Pt2NiTi3 (R3m)

This crystal was derived from Pt2NiAl3 (R3m; itself made from PtAl2 by substitution) by replacing Al by Ti.

How was it computed?
Our DFT code relaxed the cell in r2SCAN, with our DFT code's soft PAW datasets, plane waves to 500 eV, Gaussian smearing of 0.1 eV. A copy was also relaxed with the hybrid HSE06 (our DFT code) and PBEsol (our DFT code).

Computing times, on virtual CPUs of a shared AMD EPYC server
Method | k-points | One run
r2SCAN (our DFT code) | 10×10×10 | 1.9 min on 1 CPU
r2SCAN (VASP) | 10×10×10 | not given
PBEsol (our DFT code) | 10×10×10 | 87 s on 1 CPU
r2SCAN+rVV10 (our DFT code) | 10×10×10 | 75 s on 1 CPU
HSE06 (our DFT code) | 8×8×8 | 74 s on 8 CPUs
RPA@r2SCAN (VASP) | n/a | not given
One run is the wall time to compute the 6-atom cell from scratch, at fixed geometry with those k-points, plus any analysis of its bands, orbitals and charges, which differs between methods. The RPA's time for a cell covers about twenty starts of its program, on the primitive cell and several k-meshes, which count as one run.

A machine-learned potential finds that this structure, once disturbed, distorts and gains at least 201 meV per atom. The properties listed below are for a state with no moment on Ni. HSE06 tends to make a metal's bands too wide and its moments too large, so a GGA is often nearer to measurement. The density of states is a broadened average over interpolated bands, and can be 20% or more from the value at the Fermi level itself.

Where are the atoms?
The crystal is trigonal (R3m). Its primitive cell in extended XYZ format, in Å:
6
Lattice="2.0786 3.6003 0 -2.0786 3.6003 0 0 -2.4002 7.1044" pbc="T T T"
Ti 0 2.4 0.882
Ti 0 0 2.864
Ti 0 2.4 5.938
Ni 0 4.8 4.622
Pt 0 0 0.084
Pt 0 2.4 3.371

What does the calculation predict?
Property | r2SCAN | HSE06 | PBEsol
Formation energy (eV/atom) | −0.446 | −0.407 | −0.355
Volume per atom (Å³) | 17.72 | 17.66 | 17.39
Density of states at E_F (states/eV per atom) | 1.03 | 0.63 | 1.06

It has no band gap in r2SCAN. It has none in HSE06 either. The force field EAM has no result, as it relaxes the crystal to another structure.

What is known of its stability?
At 0 K, the machine-learned potential PET-OMat-S finds almost no stiffness against one strain. The RPA's numerical error is about 5 meV per atom in a crystal with a clear gap and 15 in one without, or at times three times that, so it doesn't resolve smaller differences. Its formation energies count from magnetic elements whose own energies can be 0.1 to 0.2 eV per atom off. In RPA@r2SCAN (VASP), at the r2SCAN geometry, this crystal's formation energy from the elements is −0.324 eV/atom.